Relaxed structures: Mg4IrPtAl2

In Mg4IrPtAl2, every Al atom was replaced by Si or In. Each began in the structure of Mg4IrPtAl2, and the atoms and the lattice relaxed within its symmetry.

Mg4IrPtAl2 (P-6m2), relaxed in rev-vdW-DF2 (VASP):
{"group": "P-6m2", "cell": {"a": 4.341, "c": 8.651}, "sites": [["Al", "1e", "2/3", "1/3", 0], ["Al", "1f", "2/3", "1/3", 0.5], ["Ir", "1a", 0, 0, 0], ["Mg", "2g", 0, 0, 0.3266], ["Mg", "2h", "1/3", "2/3", 0.1681], ["Pt", "1d", "1/3", "2/3", 0.5]]}

Mg4IrPtAl2 (P-6m2), relaxed in r2SCAN+SOC (our DFT code):
{"group": "P-6m2", "cell": {"a": 4.325, "c": 8.656}, "sites": [["Al", "1e", "2/3", "1/3", 0], ["Al", "1f", "2/3", "1/3", 0.5], ["Ir", "1a", 0, 0, 0], ["Mg", "2g", 0, 0, 0.3282], ["Mg", "2h", "1/3", "2/3", 0.1671], ["Pt", "1d", "1/3", "2/3", 0.5]]}

Mg4IrPtSi2 (P-6m2), relaxed in rev-vdW-DF2 (VASP):
{"group": "P-6m2", "cell": {"a": 4.243, "c": 8.618}, "sites": [["Ir", "1a", 0, 0, 0], ["Mg", "2g", 0, 0, 0.3293], ["Mg", "2h", "1/3", "2/3", 0.1625], ["Pt", "1d", "1/3", "2/3", 0.5], ["Si", "1e", "2/3", "1/3", 0], ["Si", "1f", "2/3", "1/3", 0.5]]}

Mg4IrPtSi2 (P-6m2), relaxed in r2SCAN+SOC (our DFT code):
{"group": "P-6m2", "cell": {"a": 4.22, "c": 8.657}, "sites": [["Ir", "1a", 0, 0, 0], ["Mg", "2g", 0, 0, 0.331], ["Mg", "2h", "1/3", "2/3", 0.161], ["Pt", "1d", "1/3", "2/3", 0.5], ["Si", "1e", "2/3", "1/3", 0], ["Si", "1f", "2/3", "1/3", 0.5]]}

Mg4IrPtSi2 (P-6m2), relaxed in SCAN+rVV10 (VASP):
{"group": "P-6m2", "cell": {"a": 4.197, "c": 8.561}, "sites": [["Ir", "1a", 0, 0, 0], ["Mg", "2g", 0, 0, 0.3302], ["Mg", "2h", "1/3", "2/3", 0.1622], ["Pt", "1d", "1/3", "2/3", 0.5], ["Si", "1e", "2/3", "1/3", 0], ["Si", "1f", "2/3", "1/3", 0.5]]}

Mg4IrPtIn2 (P-6m2), relaxed in rev-vdW-DF2 (VASP):
{"group": "P-6m2", "cell": {"a": 4.64, "c": 8.371}, "sites": [["In", "1e", "2/3", "1/3", 0], ["In", "1f", "2/3", "1/3", 0.5], ["Ir", "1a", 0, 0, 0], ["Mg", "2g", 0, 0, 0.3237], ["Mg", "2h", "1/3", "2/3", 0.1708], ["Pt", "1d", "1/3", "2/3", 0.5]]}

Mg4IrPtIn2 (P-6m2), relaxed in r2SCAN+SOC (our DFT code):
{"group": "P-6m2", "cell": {"a": 4.621, "c": 8.381}, "sites": [["In", "1e", "2/3", "1/3", 0], ["In", "1f", "2/3", "1/3", 0.5], ["Ir", "1a", 0, 0, 0], ["Mg", "2g", 0, 0, 0.3247], ["Mg", "2h", "1/3", "2/3", 0.17], ["Pt", "1d", "1/3", "2/3", 0.5]]}

Mg4IrPtIn2 (P-6m2), relaxed in SCAN+rVV10 (VASP):
{"group": "P-6m2", "cell": {"a": 4.58, "c": 8.268}, "sites": [["In", "1e", "2/3", "1/3", 0], ["In", "1f", "2/3", "1/3", 0.5], ["Ir", "1a", 0, 0, 0], ["Mg", "2g", 0, 0, 0.3258], ["Mg", "2h", "1/3", "2/3", 0.1698], ["Pt", "1d", "1/3", "2/3", 0.5]]}

Mg4IrPtSi2 (P-6m2), held on the lattice of Mg4IrPtAl2, relaxed in r2SCAN (our DFT code):
{"group": "P-6m2", "cell": {"a": 4.325, "c": 8.686}, "sites": [["Ir", "1a", 0, 0, 0], ["Mg", "2g", 0, 0, 0.3305], ["Mg", "2h", "1/3", "2/3", 0.1604], ["Pt", "1d", "1/3", "2/3", 0.5], ["Si", "1e", "2/3", "1/3", 0], ["Si", "1f", "2/3", "1/3", 0.5]]}

Mg4IrPtSi2 (P-6m2), held on the lattice of Mg4IrPtAl2, relaxed in PBEsol (our DFT code):
{"group": "P-6m2", "cell": {"a": 4.323, "c": 8.637}, "sites": [["Ir", "1a", 0, 0, 0], ["Mg", "2g", 0, 0, 0.3296], ["Mg", "2h", "1/3", "2/3", 0.162], ["Pt", "1d", "1/3", "2/3", 0.5], ["Si", "1e", "2/3", "1/3", 0], ["Si", "1f", "2/3", "1/3", 0.5]]}

Mg4IrPtSi2 (P-6m2), held on the lattice of Mg4IrPtAl2, relaxed in rev-vdW-DF2 (VASP):
{"group": "P-6m2", "cell": {"a": 4.341, "c": 8.652}, "sites": [["Ir", "1a", 0, 0, 0], ["Mg", "2g", 0, 0, 0.3292], ["Mg", "2h", "1/3", "2/3", 0.1624], ["Pt", "1d", "1/3", "2/3", 0.5], ["Si", "1e", "2/3", "1/3", 0], ["Si", "1f", "2/3", "1/3", 0.5]]}

Mg4IrPtSi2 (P-6m2), held on the lattice of Mg4IrPtAl2, relaxed in r2SCAN+SOC (our DFT code):
{"group": "P-6m2", "cell": {"a": 4.325, "c": 8.656}, "sites": [["Ir", "1a", 0, 0, 0], ["Mg", "2g", 0, 0, 0.3308], ["Mg", "2h", "1/3", "2/3", 0.1612], ["Pt", "1d", "1/3", "2/3", 0.5], ["Si", "1e", "2/3", "1/3", 0], ["Si", "1f", "2/3", "1/3", 0.5]]}

Mg4IrPtSi2 (P-6m2), held on the lattice of Mg4IrPtAl2, relaxed in SCAN+rVV10 (VASP):
{"group": "P-6m2", "cell": {"a": 4.301, "c": 8.569}, "sites": [["Ir", "1a", 0, 0, 0], ["Mg", "2g", 0, 0, 0.3301], ["Mg", "2h", "1/3", "2/3", 0.1623], ["Pt", "1d", "1/3", "2/3", 0.5], ["Si", "1e", "2/3", "1/3", 0], ["Si", "1f", "2/3", "1/3", 0.5]]}
